Ba2CrVSO5 (I4mm)

This crystal was derived from Ba2CrNbO6 (Fm-3m) by replacing 16.7% of the O by S in an ordered pattern, then replacing Nb by V.

How was it computed?
Our DFT code relaxed the cell in r2SCAN, with our DFT code's soft PAW datasets, plane waves to 500 eV, Gaussian smearing of 0.1 eV. A copy was also relaxed with the hybrid HSE06 (our DFT code) and PBEsol (our DFT code).

Computing times, on virtual CPUs of a shared AMD EPYC server
Method | k-points | One run
r2SCAN (our DFT code) | 7×7×7 | 2.4 min on 1 CPU
PBEsol (our DFT code) | 7×7×7 | 2.2 min on 1 CPU
LAK (VASP) | 7×7×7 | not given
OFR2 (VASP) | 7×7×7 | not given
HSE06 (our DFT code) | 3×3×3 | 92 s on 1 CPU
PBEsol+DMFT (w2dynamics) | 8×8×8 | not given
One run is the wall time to compute the 10-atom cell from scratch, at fixed geometry with those k-points, plus any analysis of its bands, orbitals and charges, which differs between methods. Semilocal runs correct the energies, forces and stresses of HSE06 (our DFT code) for a coarse k-mesh, and a single run's time leaves them out. DMFT's k-points and times are for primitive cells, which can have fewer atoms, and one run covers its bands and all the iterations of its loop.

The formation energy's elemental references include the S8 molecule. The HSE06 k-mesh is coarse, which can put its gap about 0.05 eV off. Bulk Ba2CrVSO5 was computed with parallel spins. At its relaxed geometry under PBEsol, the lower of two antiparallel starts ends about 80 meV per magnetic atom lower, so the moment, gap and stability given are not the ground state's.

Where are the atoms?
The crystal is tetragonal (I4mm). Its primitive cell in extended XYZ format, in Å:
10
Lattice="0 4.0023 4.0023 4.3559 0 4.0023 4.3559 4.0023 0" pbc="T T T"
S 2.061 4.002 4.002
O 6.415 4.002 4.002
O 4.341 2.111 4.002
O 4.341 5.894 4.002
O 4.341 4.002 2.111
O 4.341 4.002 5.894
Cr 8.573 4.002 4.002
V 4.587 4.002 4.002
Ba 2.279 2.001 2.001
Ba 6.635 6.003 6.003

What does the calculation predict?
Property | Method and value
Band gap (eV) | r2SCAN gives 0.45, HSE06 gives 1.41, PBEsol gives 0.00
Formation energy (eV/atom) | r2SCAN gives −2.444, HSE06 gives −2.263, PBEsol gives −2.246
Spin moment per atom (μB) | r2SCAN gives 0.30, HSE06 gives 0.30, PBEsol gives 0.30
Volume per atom (Å³) | r2SCAN gives 13.95, HSE06 gives 14.03, PBEsol gives 13.43

In r2SCAN the valence edge is mainly S p; the conduction edge is mainly V d. Dynamical mean-field theory (PBEsol+DMFT in w2dynamics; U = 5.7 eV and J = 0.7 eV on Cr d; U = 5.8 eV and J = 0.64 eV on V d; a static U of 8 eV on O p and 3 eV on S p) describes the paramagnet at 600 K. Such results depend on U and J, and a gap is typically 0.6 eV off. The paramagnet is an insulator, whose states are 30% Cr and V d just below the gap and 80% just above. It has a gap of about 0.8 eV and unscreened d moments of up to 3.0 μB.

What is known of its stability?
At 0 K, r2SCAN finds it unstable in this magnetic order.